Crystal record: Au4Cu3Hg (I4/mmm)

Au4Cu3Hg was derived from Au4Cu3Zn (I4/mmm) by replacing Zn by Hg.

How was it computed?
The geometry is from PBEsol (our DFT code, 420 eV cutoff) under symmetry constraints. Values from the hybrid HSE06 (our DFT code) and the machine-learned potential MACE-MPA-0 follow a separate relaxation.

Computing times, on virtual CPUs of a shared AMD EPYC server
Method | k-points | One run
PBEsol (our DFT code) | 9×9×9 | 61 s on 1 CPU
r2SCAN (our DFT code) | 9×9×9 | 56 s on 1 CPU
MS-B86bl (VASP) | 9×9×9 | not given
HSE06 (our DFT code) | 7×7×7 | 58 s on 8 CPUs
MACE-MPA-0 | n/a | under 1 s on 1 CPU
One run is the wall time to compute the 8-atom cell from scratch, at fixed geometry with those k-points, plus any analysis of its bands, orbitals and charges, which differs between methods.

PBEsol: This metal's shear constants change too much with the k-mesh or smearing to give. HSE06 tends to make a metal's bands too wide and its moments too large, so a GGA is often nearer to measurement. The density of states is a broadened average over interpolated bands, and can be 20% or more from the value at the Fermi level itself.

Where are the atoms?
The crystal is tetragonal (I4/mmm). Its primitive cell in POSCAR format:
Au4Cu3Hg
1.0
0 -3.9854 0
-3.9854 0 0
1.9927 -1.9927 -7.7312
Cu Hg Au
3 1 4
Direct
0 0 0
0.2498 0.7502 0.5004
0.7502 0.2498 0.4996
0.5 0.5 0
0.6342 0.8658 0.7316
0.3658 0.1342 0.2684
0.1342 0.3658 0.7316
0.8658 0.6342 0.2684

What does the calculation predict?
Property | PBEsol | HSE06 | MACE-MPA-0
Formation energy (eV/atom) | −0.014 | −0.051 | 0.009
Volume per atom (Å³) | 15.35 | 15.95 | 16.34
Bulk modulus (GPa) | 156 | 129 | 116
Density of states at E_F (states/eV per atom) | 0.34 | 0.24 | n/a
Highest phonon at Γ (cm⁻¹) | 198 | 184 | 179

It has no band gap in PBEsol. It has none in HSE06 either. With 12×12×12 k-points in place of 9×9×9, PBEsol gives a density of states at E_F of 0.31 states/eV per atom. Local-orbital vdW-DF in the program SIESTA has no result, as it relaxes the parent to another structure.

What is known of its stability?
At 0 K, PBEsol finds no imaginary vibration at the zone centre, though MACE-MPA-0 finds a vibration that is very soft or unstable.